Magnetic moments of Ti6Co8Ni8Si7 (Fm-3m)

The starting structure is that of Zr6Co16Si7 (Fm-3m), with the Co on one of its sites replaced by Ni, and Zr replaced by Ti.

VASP relaxed the atoms and the lattice in PBE, with PBE PAW potentials (Si, Ti_pv, Co, Ni_pv), a 520 eV cutoff, Gaussian smearing of 0.1 eV and 4×4×4 k-points along the computed cell's own vectors. The spins are collinear and spin–orbit coupling is left out, so no moment has an orbital part. An atom's moment is the part within a sphere round it, so the atoms' moments needn't add up to the cell's.

Computing times, on virtual CPUs of a shared server
Method | k-points | Work | Runs | Total CPU time
PBE (VASP) | 4×4×4 | 1 cell of 29 atoms, relaxed | 2 | 87 min
A total includes any relaxation, mostly from another method's geometry, and further runs for band edges, spin states, other properties or references, whose cells and meshes can differ.

The PBE formation energy is against the pure elements, each relaxed by the same method, and has no fitted corrections. In a test on known compounds, such values lay typically 0.05 eV per atom from measured enthalpies, and over 0.18 in one case of ten. It doesn't show whether the crystal is stable against other compounds.

The crystal is cubic, Fm-3m (No. 225), with a = 11.132 Å. These and the sites are of the conventional cell, and the computed one has 29 atoms.

Element | Site | Position | Spin moment in PBE (μB)
Si | 24d | 0, 1/4, 1/4 | 0.00
Si | 4b | 0, 0, 1/2 | 0.00
Ti | 24e | 0, 0, 0.1965 | 0.00
Co | 32f | 0.1657, 0.1657, 0.1657 | 0.00
Ni | 32f | 0.1181, 0.1181, 0.3819 | 0.00

Property | Method and value
Net spin moment of the 29-atom cell | PBE gives 0.00 μB
Formation energy | PBE gives −0.655 eV/atom
Volume | PBE gives 11.89 Å³ per atom

In PBE the state given has no atom with a moment of 0.1 μB or more, and no gap or one of under 0.1 eV. Its spins started with sizes of 2.5 μB on Co and 1.5 μB on Ni. The crystal was relaxed from a start with parallel spins. No antiparallel start was tried, and one might keep its moments. The relaxation kept the symmetry of the atoms and their starting spins. Any distortions of under 0.02 Å were then averaged out.